Relaxed structures: LiTaRuSi

In LiTaRuSi, every Ta atom was replaced by V or Nb. Each began in the structure of LiTaRuSi, and the atoms and the lattice relaxed within its symmetry.

LiTaRuSi (F-43m), relaxed in PBEsol (VASP):
{"group": "F-43m", "cell": {"a": 5.987}, "sites": [["Li", "4a", 0, 0, 0], ["Ru", "4b", 0, 0, 0.5], ["Si", "4d", 0.25, 0.25, 0.75], ["Ta", "4c", 0.25, 0.25, 0.25]]}

LiTaRuSi (F-43m), relaxed in LDA (GPAW):
{"group": "F-43m", "cell": {"a": 5.947}, "sites": [["Li", "4a", 0, 0, 0], ["Ru", "4b", 0, 0, 0.5], ["Si", "4d", 0.25, 0.25, 0.75], ["Ta", "4c", 0.25, 0.25, 0.25]]}

LiTaRuSi (F-43m), relaxed in SG4 (VASP):
{"group": "F-43m", "cell": {"a": 5.986}, "sites": [["Li", "4a", 0, 0, 0], ["Ru", "4b", 0, 0, 0.5], ["Si", "4d", 0.25, 0.25, 0.75], ["Ta", "4c", 0.25, 0.25, 0.25]]}

LiTaRuSi (F-43m), relaxed in r2SCAN0 (VASP):
{"group": "F-43m", "cell": {"a": 5.972}, "sites": [["Li", "4a", 0, 0, 0], ["Ru", "4b", 0, 0, 0.5], ["Si", "4d", 0.25, 0.25, 0.75], ["Ta", "4c", 0.25, 0.25, 0.25]]}

LiTaRuSi (F-43m), relaxed in HSE06 (VASP):
{"group": "F-43m", "cell": {"a": 5.984}, "sites": [["Li", "4a", 0, 0, 0], ["Ru", "4b", 0, 0, 0.5], ["Si", "4d", 0.25, 0.25, 0.75], ["Ta", "4c", 0.25, 0.25, 0.25]]}

LiVRuSi (F-43m), relaxed in SG4 (VASP):
{"group": "F-43m", "cell": {"a": 5.796}, "sites": [["Li", "4a", 0, 0, 0], ["Ru", "4b", 0, 0, 0.5], ["Si", "4d", 0.25, 0.25, 0.75], ["V", "4c", 0.25, 0.25, 0.25]]}

LiVRuSi (F-43m), relaxed in r2SCAN (GPAW):
{"group": "F-43m", "cell": {"a": 5.84}, "sites": [["Li", "4a", 0, 0, 0], ["Ru", "4b", 0, 0, 0.5], ["Si", "4d", 0.25, 0.25, 0.75], ["V", "4c", 0.25, 0.25, 0.25]]}

LiVRuSi (F-43m), relaxed in r2SCAN0 (VASP):
{"group": "F-43m", "cell": {"a": 5.781}, "sites": [["Li", "4a", 0, 0, 0], ["Ru", "4b", 0, 0, 0.5], ["Si", "4d", 0.25, 0.25, 0.75], ["V", "4c", 0.25, 0.25, 0.25]]}

LiVRuSi (F-43m), relaxed in HSE06 (VASP):
{"group": "F-43m", "cell": {"a": 5.794}, "sites": [["Li", "4a", 0, 0, 0], ["Ru", "4b", 0, 0, 0.5], ["Si", "4d", 0.25, 0.25, 0.75], ["V", "4c", 0.25, 0.25, 0.25]]}

LiVRuSi (F-43m), relaxed in LDA (SIESTA):
{"group": "F-43m", "cell": {"a": 5.762}, "sites": [["Li", "4a", 0, 0, 0], ["Ru", "4b", 0, 0, 0.5], ["Si", "4d", 0.25, 0.25, 0.75], ["V", "4c", 0.25, 0.25, 0.25]]}

LiNbRuSi (F-43m), relaxed in LDA (GPAW):
{"group": "F-43m", "cell": {"a": 5.945}, "sites": [["Li", "4a", 0, 0, 0], ["Nb", "4c", 0.25, 0.25, 0.25], ["Ru", "4b", 0, 0, 0.5], ["Si", "4d", 0.25, 0.25, 0.75]]}

LiNbRuSi (F-43m), relaxed in SG4 (VASP):
{"group": "F-43m", "cell": {"a": 5.982}, "sites": [["Li", "4a", 0, 0, 0], ["Nb", "4c", 0.25, 0.25, 0.25], ["Ru", "4b", 0, 0, 0.5], ["Si", "4d", 0.25, 0.25, 0.75]]}

LiNbRuSi (F-43m), relaxed in r2SCAN (GPAW):
{"group": "F-43m", "cell": {"a": 6.022}, "sites": [["Li", "4a", 0, 0, 0], ["Nb", "4c", 0.25, 0.25, 0.25], ["Ru", "4b", 0, 0, 0.5], ["Si", "4d", 0.25, 0.25, 0.75]]}

LiNbRuSi (F-43m), relaxed in r2SCAN0 (VASP):
{"group": "F-43m", "cell": {"a": 5.973}, "sites": [["Li", "4a", 0, 0, 0], ["Nb", "4c", 0.25, 0.25, 0.25], ["Ru", "4b", 0, 0, 0.5], ["Si", "4d", 0.25, 0.25, 0.75]]}

LiNbRuSi (F-43m), relaxed in HSE06 (VASP):
{"group": "F-43m", "cell": {"a": 5.981}, "sites": [["Li", "4a", 0, 0, 0], ["Nb", "4c", 0.25, 0.25, 0.25], ["Ru", "4b", 0, 0, 0.5], ["Si", "4d", 0.25, 0.25, 0.75]]}

LiVRuSi (F-43m), held on the lattice of LiTaRuSi, relaxed in PBEsol (VASP):
{"group": "F-43m", "cell": {"a": 5.987}, "sites": [["Li", "4a", 0, 0, 0], ["Ru", "4b", 0, 0, 0.5], ["Si", "4d", 0.25, 0.25, 0.75], ["V", "4c", 0.25, 0.25, 0.25]]}

LiVRuSi (F-43m), held on the lattice of LiTaRuSi, relaxed in SG4 (VASP):
{"group": "F-43m", "cell": {"a": 5.986}, "sites": [["Li", "4a", 0, 0, 0], ["Ru", "4b", 0, 0, 0.5], ["Si", "4d", 0.25, 0.25, 0.75], ["V", "4c", 0.25, 0.25, 0.25]]}

LiVRuSi (F-43m), held on the lattice of LiTaRuSi, relaxed in r2SCAN (GPAW):
{"group": "F-43m", "cell": {"a": 6.019}, "sites": [["Li", "4a", 0, 0, 0], ["Ru", "4b", 0, 0, 0.5], ["Si", "4d", 0.25, 0.25, 0.75], ["V", "4c", 0.25, 0.25, 0.25]]}

LiVRuSi (F-43m), held on the lattice of LiTaRuSi, relaxed in r2SCAN0 (VASP):
{"group": "F-43m", "cell": {"a": 5.972}, "sites": [["Li", "4a", 0, 0, 0], ["Ru", "4b", 0, 0, 0.5], ["Si", "4d", 0.25, 0.25, 0.75], ["V", "4c", 0.25, 0.25, 0.25]]}

LiVRuSi (F-43m), held on the lattice of LiTaRuSi, relaxed in HSE06 (VASP):
{"group": "F-43m", "cell": {"a": 5.984}, "sites": [["Li", "4a", 0, 0, 0], ["Ru", "4b", 0, 0, 0.5], ["Si", "4d", 0.25, 0.25, 0.75], ["V", "4c", 0.25, 0.25, 0.25]]}

LiVRuSi (F-43m), held on the lattice of LiTaRuSi, relaxed in LDA (SIESTA):
{"group": "F-43m", "cell": {"a": 5.947}, "sites": [["Li", "4a", 0, 0, 0], ["Ru", "4b", 0, 0, 0.5], ["Si", "4d", 0.25, 0.25, 0.75], ["V", "4c", 0.25, 0.25, 0.25]]}
